Relaxed structures: SrCaPdGa

In SrCaPdGa, every Pd atom was replaced by Cu or Zn. Each began in the structure of SrCaPdGa, and the atoms and the lattice relaxed within its symmetry.

SrCaPdGa (Amm2), relaxed in AM05 (VASP):
{"group": "Amm2", "cell": {"a": 4.323, "b": 4.344, "c": 11.509}, "sites": [["Ca", "2b", 0.5, 0, 0.717], ["Ga", "2a", 0, 0, 0.2902], ["Pd", "2b", 0.5, 0, 0.4023], ["Sr", "2a", 0, 0, 0.9993]]}

SrCaPdGa (Amm2), relaxed in LDA (SIESTA):
{"group": "Amm2", "cell": {"a": 4.263, "b": 4.239, "c": 11.182}, "sites": [["Ca", "2b", 0.5, 0, 0.2851], ["Ga", "2a", 0, 0, 0.7119], ["Pd", "2b", 0.5, 0, 0.5929], ["Sr", "2a", 0, 0, 0.0012]]}

SrCaCuGa (Amm2), relaxed in PBEsol (our DFT code):
{"group": "Amm2", "cell": {"a": 4.326, "b": 4.406, "c": 11.209}, "sites": [["Ca", "2b", 0.5, 0, 0.716], ["Cu", "2b", 0.5, 0, 0.398], ["Ga", "2a", 0, 0, 0.2945], ["Sr", "2a", 0, 0, 0.0004]]}

SrCaCuGa (Amm2), relaxed in AM05 (VASP):
{"group": "Amm2", "cell": {"a": 4.344, "b": 4.4, "c": 11.352}, "sites": [["Ca", "2b", 0.5, 0, 0.7167], ["Cu", "2b", 0.5, 0, 0.3971], ["Ga", "2a", 0, 0, 0.2944], ["Sr", "2a", 0, 0, 0.0007]]}

SrCaCuGa (Amm2), relaxed in LDA (SIESTA):
{"group": "Amm2", "cell": {"a": 4.268, "b": 4.291, "c": 10.999}, "sites": [["Ca", "2b", 0.5, 0, 0.7137], ["Cu", "2b", 0.5, 0, 0.4007], ["Ga", "2a", 0, 0, 0.2936], ["Sr", "2a", 0, 0, 0.0009]]}

SrCaZnGa (Amm2), relaxed in PBEsol (our DFT code):
{"group": "Amm2", "cell": {"a": 4.528, "b": 4.05, "c": 11.918}, "sites": [["Ca", "2b", 0.5, 0, 0.2874], ["Ga", "2a", 0, 0, 0.7126], ["Sr", "2a", 0, 0, 0.9965], ["Zn", "2b", 0.5, 0, 0.5946]]}

SrCaZnGa (Amm2), relaxed in AM05 (VASP):
{"group": "Amm2", "cell": {"a": 4.54, "b": 4.06, "c": 12.024}, "sites": [["Ca", "2b", 0.5, 0, 0.2872], ["Ga", "2a", 0, 0, 0.7121], ["Sr", "2a", 0, 0, 0.9961], ["Zn", "2b", 0.5, 0, 0.5957]]}

SrCaZnGa (Amm2), relaxed in LDA (SIESTA):
{"group": "Amm2", "cell": {"a": 4.45, "b": 3.949, "c": 11.63}, "sites": [["Ca", "2b", 0.5, 0, 0.2903], ["Ga", "2a", 0, 0, 0.7123], ["Sr", "2a", 0, 0, 0.995], ["Zn", "2b", 0.5, 0, 0.5935]]}

SrCaCuGa (Amm2), held on the lattice of SrCaPdGa, relaxed in r2SCAN (our DFT code):
{"group": "Amm2", "cell": {"a": 4.339, "b": 4.452, "c": 11.46}, "sites": [["Ca", "2b", 0.5, 0, 0.7183], ["Cu", "2b", 0.5, 0, 0.3952], ["Ga", "2a", 0, 0, 0.2949], ["Sr", "2a", 0, 0, 0.0004]]}

SrCaCuGa (Amm2), held on the lattice of SrCaPdGa, relaxed in PBEsol (our DFT code):
{"group": "Amm2", "cell": {"a": 4.308, "b": 4.343, "c": 11.401}, "sites": [["Ca", "2b", 0.5, 0, 0.7169], ["Cu", "2b", 0.5, 0, 0.3978], ["Ga", "2a", 0, 0, 0.2937], ["Sr", "2a", 0, 0, 0.0006]]}

SrCaCuGa (Amm2), held on the lattice of SrCaPdGa, relaxed in AM05 (VASP):
{"group": "Amm2", "cell": {"a": 4.323, "b": 4.344, "c": 11.509}, "sites": [["Ca", "2b", 0.5, 0, 0.7172], ["Cu", "2b", 0.5, 0, 0.3971], ["Ga", "2a", 0, 0, 0.2937], ["Sr", "2a", 0, 0, 0.0009]]}

SrCaCuGa (Amm2), held on the lattice of SrCaPdGa, relaxed in LDA (SIESTA):
{"group": "Amm2", "cell": {"a": 4.265, "b": 4.238, "c": 11.181}, "sites": [["Ca", "2b", 0.5, 0, 0.2853], ["Cu", "2b", 0.5, 0, 0.5998], ["Ga", "2a", 0, 0, 0.7071], ["Sr", "2a", 0, 0, 0.9989]]}
